Relaxed structures: Pb5SnS4Se2

One point defect at a time was put into Pb5SnS4Se2: S vacancy (next to 4 Pb and 2 Sn); Sn-on-Se antisite. The perfect cell has 24 atoms. Its lattice was held, and the atoms relaxed.

Pb5SnS4Se2 (P-1), relaxed in PBE (VASP):
{"group": "P-1", "cell": {"a": 4.282, "b": 7.414, "c": 11.319, "alpha": 109.1, "beta": 100.9, "gamma": 90.0}, "sites": [["Pb", "1e", 0.5, 0.5, 0], ["Pb", "2i", 0.1657, 0.4901, 0.3312], ["Pb", "2i", 0.3295, 0.9865, 0.6589], ["S", "2i", 0.2534, 0.257, 0.5064], ["S", "2i", 0.4194, 0.7581, 0.8386], ["Se", "2i", 0.0849, 0.7568, 0.1698], ["Sn", "1a", 0, 0, 0]]}

A neutral S vacancy (next to 4 Pb and 2 Sn) in Pb5SnS4Se2 (P-1), 24-atom cell, relaxed in PBE (VASP):
23
Lattice="-2.4705 4.282 6.9905 2.4705 4.282 -6.9905 -11.1151 -2.141 0.0007" pbc="T T T"
Se 0.001 4.28 -5.299
S -3.654 2.174 -5.16
Pb -6.257 2.361 -3.556
Pb 1.154 2.114 -3.397
Pb -2.467 4.214 -3.441
S -1.293 2.119 -1.817
S -5.03 4.285 -1.845
S -4.961 -0.004 -1.711
Se -8.606 2.17 -1.698
S -1.161 6.446 -1.571
Pb -3.769 2.091 -0.059
Pb -3.759 6.463 -0.068
Sn -0.037 8.369 0.007
Pb -7.252 0.033 0.069
Pb -7.396 4.251 0.146
Sn -0.053 4.489 0.052
S -10.007 4.288 1.598
S -6.143 2.111 1.726
Se -2.431 4.277 1.743
Pb -12.001 0.023 3.362
Pb -8.705 1.916 3.423
Pb -4.967 4.349 3.564
Se -11.081 2.112 5.261

A neutral Sn-on-Se antisite in Pb5SnS4Se2 (P-1), 24-atom cell, relaxed in PBE (VASP):
24
Lattice="-2.4705 4.282 6.9905 2.4705 4.282 -6.9905 -11.1151 -2.141 0.0007" pbc="T T T"
Sn -8.556 2.092 -6.851
Se -0.013 4.326 -5.297
S -3.644 2.068 -4.95
Pb -6.174 2.145 -3.579
Pb -9.831 0.042 -3.515
Pb -9.792 4.241 -3.497
Pb -2.518 4.285 -3.499
S -5.004 4.381 -1.787
S -1.247 2.269 -1.702
S -1.214 6.338 -1.604
Sn -8.735 2.119 -1.486
Sn -0.29 4.262 -0.365
Pb -3.775 2.143 -0.107
Pb -3.771 6.419 -0.076
Pb -7.333 4.337 0.038
Pb -7.387 -0.059 0.083
Se -2.267 4.25 1.476
S -9.844 -0.136 1.767
S -6.089 2.228 1.827
S -9.917 4.453 1.756
Pb -8.639 2.127 3.414
Pb -5.06 4.245 3.535
S -7.372 4.194 5.167
Se -11.084 2.164 5.282
